Relaxed structures: BaSrHfZrO6

Shear strain was applied to BaSrHfZrO6 between [001] and [010]. The strain is the decrease of the right angle between them, in hundredths of a radian. Indices refer to the conventional cell of the ordered crystal (Pmmm). On the tetragonal axes of the simpler crystal in which Zr and Hf aren't told apart, [001] is of the type <100> and [010] is of the type <100>. Only the atoms relaxed in the strained cells.

BaSrHfZrO6 (Pmmm), +0.75% shear strain between [001] and [010], relaxed in PBEsol (VASP) (doubtful: the cells may differ in a second way, such as a distortion that only some of them made, so their differences needn't come from the stated change):
{"group": "P2/m", "cell": {"a": 5.86, "b": 4.142, "c": 5.863, "beta": 90.43}, "sites": [["Ba", "1g", 0.5, 0, 0.5], ["Hf", "1e", 0.5, 0.5, 0], ["O", "1c", 0, 0, 0.5], ["O", "1d", 0.5, 0, 0], ["O", "2n", 0.2204, 0.5, 0.2176], ["O", "2n", 0.2759, 0.5, 0.7266], ["Sr", "1a", 0, 0, 0], ["Zr", "1f", 0, 0.5, 0.5]]}

BaSrHfZrO6 (Pmmm), +1.5% shear strain between [001] and [010], relaxed in PBEsol (VASP) (doubtful: the cells may differ in a second way, such as a distortion that only some of them made, so their differences needn't come from the stated change):
{"group": "P2/m", "cell": {"a": 5.86, "b": 4.142, "c": 5.863, "beta": 90.86}, "sites": [["Ba", "1g", 0.5, 0, 0.5], ["Hf", "1e", 0.5, 0.5, 0], ["O", "1c", 0, 0, 0.5], ["O", "1d", 0.5, 0, 0], ["O", "2n", 0.2202, 0.5, 0.2172], ["O", "2n", 0.2767, 0.5, 0.7258], ["Sr", "1a", 0, 0, 0], ["Zr", "1f", 0, 0.5, 0.5]]}

BaSrHfZrO6 (Pmmm), +2.25% shear strain between [001] and [010], relaxed in PBEsol (VASP) (doubtful):
{"group": "P2/m", "cell": {"a": 5.86, "b": 4.142, "c": 5.863, "beta": 91.29}, "sites": [["Ba", "1g", 0.5, 0, 0.5], ["Hf", "1e", 0.5, 0.5, 0], ["O", "1c", 0, 0, 0.5], ["O", "1d", 0.5, 0, 0], ["O", "2n", 0.2197, 0.5, 0.2166], ["O", "2n", 0.2776, 0.5, 0.7248], ["Sr", "1a", 0, 0, 0], ["Zr", "1f", 0, 0.5, 0.5]]}
